CoPt2Ni (C2/m)

CoPt2Ni was built from CoPt2Cu (C2/m; itself made from PdNi by substitution) by replacing Cu by Ni.

Structure relaxed by PBEsol in the program VASP. Relaxed separately: the machine-learned potential PET-OMat-S.

Computing times, on virtual CPUs of a shared server
Method | k-points | One run
PBEsol (VASP) | 15×15×8 | 3.1 min on 8 CPUs
PET-OMat-S | n/a | under 1 s on 1 CPU
One run is the wall time to compute the 4-atom cell from scratch, at fixed geometry with those k-points, plus any analysis of its bands, orbitals and charges, which differs between methods.

The density of states is a broadened average over interpolated bands, and can be 20% or more from the value at the Fermi level itself. The Fermi velocity is from interpolated bands, which at times puts it 10 to 20% too low. Bulk CoPt2Ni was computed with parallel spins. At its relaxed geometry under PBEsol, the lower of two antiparallel starts ends about 80 meV per magnetic atom higher, and no other order was tried.

Monoclinic, C2/m (No. 12), with a = 8.576 Å, b = 2.669 Å, c = 4.628 Å, β = 100.3°
Co 2d (0, 1/2, 1/2)
Ni 2a (0, 0, 0)
Pt 4i (0.249, 0, 0.749)

Property | PBEsol | PET-OMat-S
Formation energy (eV/atom) | −0.039 | −0.051
Spin moment per atom (μB) | 0.77 | n/a
Volume per atom (Å³) | 13.03 | 13.51
Bulk modulus (GPa) | n/a | 201
Density of states at E_F (states/eV per atom) | 1.12 | n/a
Mean Fermi velocity (10⁵ m/s) | 3.2 | n/a

It has no band gap in PBEsol, and the states at the Fermi level are mainly Co d, Pt d and Ni d.

A sample of this composition has been made, with a cell that fits P4/mmm (Woolley et al., 1960).

At 0 K, PET-OMat-S finds no imaginary vibration in a supercell of 32 atoms.